Relaxed structures: Sr3Mg2Cu2As4

In Sr3Mg2Cu2As4, every Sr atom was replaced by Ca or Ba. Each began in the structure of Sr3Mg2Cu2As4, and the atoms and the lattice relaxed within its symmetry.

Sr3Mg2Cu2As4 (P-3m1), relaxed in vdW-DF3-opt1 (Quantum ESPRESSO):
{"group": "P-3m1", "cell": {"a": 4.3, "c": 15.761}, "sites": [["As", "2d", "1/3", "2/3", 0.1321], ["As", "2d", "1/3", "2/3", 0.6134], ["Cu", "2d", "1/3", "2/3", 0.8674], ["Mg", "2d", "1/3", "2/3", 0.4399], ["Sr", "1a", 0, 0, 0], ["Sr", "2c", 0, 0, 0.264]]}

Sr3Mg2Cu2As4 (P-3m1), relaxed in PBE0 (VASP):
{"group": "P-3m1", "cell": {"a": 4.331, "c": 15.893}, "sites": [["As", "2d", "1/3", "2/3", 0.1326], ["As", "2d", "1/3", "2/3", 0.6116], ["Cu", "2d", "1/3", "2/3", 0.867], ["Mg", "2d", "1/3", "2/3", 0.4403], ["Sr", "1a", 0, 0, 0], ["Sr", "2c", 0, 0, 0.2652]]}

Ca3Mg2Cu2As4 (P-3m1), relaxed in vdW-DF3-opt1 (Quantum ESPRESSO):
{"group": "P-3m1", "cell": {"a": 4.222, "c": 14.842}, "sites": [["As", "2d", "1/3", "2/3", 0.1294], ["As", "2d", "1/3", "2/3", 0.6221], ["Ca", "1a", 0, 0, 0], ["Ca", "2c", 0, 0, 0.2592], ["Cu", "2d", "1/3", "2/3", 0.8693], ["Mg", "2d", "1/3", "2/3", 0.4365]]}

Ca3Mg2Cu2As4 (P-3m1), relaxed in PBE0 (VASP):
{"group": "P-3m1", "cell": {"a": 4.255, "c": 15.004}, "sites": [["As", "2d", "1/3", "2/3", 0.1303], ["As", "2d", "1/3", "2/3", 0.6195], ["Ca", "1a", 0, 0, 0], ["Ca", "2c", 0, 0, 0.2606], ["Cu", "2d", "1/3", "2/3", 0.869], ["Mg", "2d", "1/3", "2/3", 0.4369]]}

Ba3Mg2Cu2As4 (P-3m1), relaxed in vdW-DF3-opt1 (Quantum ESPRESSO):
{"group": "P-3m1", "cell": {"a": 4.384, "c": 16.766}, "sites": [["As", "2d", "1/3", "2/3", 0.1342], ["As", "2d", "1/3", "2/3", 0.6056], ["Ba", "1a", 0, 0, 0], ["Ba", "2c", 0, 0, 0.2685], ["Cu", "2d", "1/3", "2/3", 0.8654], ["Mg", "2d", "1/3", "2/3", 0.4433]]}

Ca3Mg2Cu2As4 (P-3m1), held on the lattice of Sr3Mg2Cu2As4, relaxed in r2SCAN (our DFT code):
{"group": "P-3m1", "cell": {"a": 4.317, "c": 15.982}, "sites": [["As", "2d", "1/3", "2/3", 0.1309], ["As", "2d", "1/3", "2/3", 0.6166], ["Ca", "1a", 0, 0, 0], ["Ca", "2c", 0, 0, 0.2616], ["Cu", "2d", "1/3", "2/3", 0.8685], ["Mg", "2d", "1/3", "2/3", 0.4372]]}

Ca3Mg2Cu2As4 (P-3m1), held on the lattice of Sr3Mg2Cu2As4, relaxed in PBEsol (our DFT code):
{"group": "P-3m1", "cell": {"a": 4.286, "c": 15.788}, "sites": [["As", "2d", "1/3", "2/3", 0.1304], ["As", "2d", "1/3", "2/3", 0.619], ["Ca", "1a", 0, 0, 0], ["Ca", "2c", 0, 0, 0.2607], ["Cu", "2d", "1/3", "2/3", 0.8685], ["Mg", "2d", "1/3", "2/3", 0.437]]}

Ca3Mg2Cu2As4 (P-3m1), held on the lattice of Sr3Mg2Cu2As4, relaxed in vdW-DF3-opt1 (Quantum ESPRESSO):
{"group": "P-3m1", "cell": {"a": 4.3, "c": 15.761}, "sites": [["As", "2d", "1/3", "2/3", 0.1302], ["As", "2d", "1/3", "2/3", 0.6191], ["Ca", "1a", 0, 0, 0], ["Ca", "2c", 0, 0, 0.2603], ["Cu", "2d", "1/3", "2/3", 0.869], ["Mg", "2d", "1/3", "2/3", 0.4367]]}

Ca3Mg2Cu2As4 (P-3m1), held on the lattice of Sr3Mg2Cu2As4, relaxed in PBE0 (VASP):
{"group": "P-3m1", "cell": {"a": 4.332, "c": 15.901}, "sites": [["As", "2d", "1/3", "2/3", 0.131], ["As", "2d", "1/3", "2/3", 0.6163], ["Ca", "1a", 0, 0, 0], ["Ca", "2c", 0, 0, 0.2619], ["Cu", "2d", "1/3", "2/3", 0.8685], ["Mg", "2d", "1/3", "2/3", 0.4374]]}
